Computed properties of CdRuPdIn (F-43m)

CdRuPdIn was built from MgRhPdIn (F-43m) by replacing Rh by Ru, then replacing Mg by Cd.

The geometry is from r2SCAN (our DFT code, 500 eV cutoff) under symmetry constraints. Values from the hybrid HSE06 (our DFT code), PBEsol (our DFT code) and the hybrid HISS+SOC (our DFT code) follow a separate relaxation.

Computing times, on virtual CPUs of a shared AMD EPYC server
Method | k-points | One run
r2SCAN (our DFT code) | 11×11×11 | 36 s on 1 CPU
r2SCAN (VASP) | 11×11×11 | not given
PBEsol (our DFT code) | 11×11×11 | 24 s on 1 CPU
MS2 (VASP) | 11×11×11 | not given
TASK (VASP) | 11×11×11 | not given
HSE06 (our DFT code) | 9×9×9 | 51 s on 6 CPUs
HISS+SOC (our DFT code) | 9×9×9 | 1.9 min on 16 CPUs
PBEsol+DMFT (w2dynamics) | 16×16×16 | not given
One run is the wall time to compute the 4-atom cell from scratch, at fixed geometry with those k-points, plus any analysis of its bands, orbitals and charges, which differs between methods. DMFT's k-points and times are for primitive cells, which can have fewer atoms, and one run covers its bands and all the iterations of its loop.

The Fermi velocity is from interpolated bands, which at times puts it 10 to 20% too low. HSE06 tends to make a metal's bands too wide and its moments too large, so a GGA is often nearer to measurement. HISS+SOC tends to make a metal's bands too wide and its moments too large, so a GGA is often nearer to measurement. HISS is a doubly range-separated hybrid on PBE, with exact exchange only at middle range. The density of states is a broadened average over interpolated bands, and can be 20% or more from the value at the Fermi level itself.

data_CdRuPdIn
_symmetry_space_group_name_H-M 'F-43m'
_symmetry_Int_Tables_number 216
_cell_length_a 6.434
_cell_length_b 6.434
_cell_length_c 6.434
_cell_angle_alpha 90
_cell_angle_beta 90
_cell_angle_gamma 90
loop_
_atom_site_label
_atom_site_fract_x
_atom_site_fract_y
_atom_site_fract_z
Cd1 0 0 0
Ru1 0.25 0.25 0.25
Pd1 0.25 0.25 0.75
In1 0 0 0.5

Property | r2SCAN | HSE06 | PBEsol | HISS+SOC
Formation energy (eV/atom) | −0.159 | −0.235 | −0.115 | n/a
Volume per atom (Å³) | 16.65 | 16.61 | 16.34 | 16.46
Bulk modulus (GPa) | n/a | 152 | 161 | n/a
Density of states at E_F (states/eV per atom) | 0.43 | 0.35 | 0.45 | 0.31
Shear modulus (GPa) | n/a | 67 | 63 | n/a
Debye temperature from elasticity (K) | n/a | 324 | 314 | n/a
Highest phonon at Γ (cm⁻¹) | 182 | 183 | 187 | 189
Mean Fermi velocity (10⁵ m/s) | 5.2 | 6.4 | 5.0 | 7.2

It has no band gap in r2SCAN, and the states at the Fermi level are mainly Ru d. It has none in HSE06 or HISS+SOC either. Dynamical mean-field theory (PBEsol+DMFT in w2dynamics; U = 5.1 eV and J = 0.7 eV on Pd d; U = 4.7 eV and J = 0.62 eV on Ru d) describes the paramagnet at 600 K. Such results depend on U and J. The paramagnet is a Fermi liquid. It has a mass enhancement of 1.3 and no large unscreened d moment.

At 0 K, r2SCAN finds no imaginary vibration at the zone centre.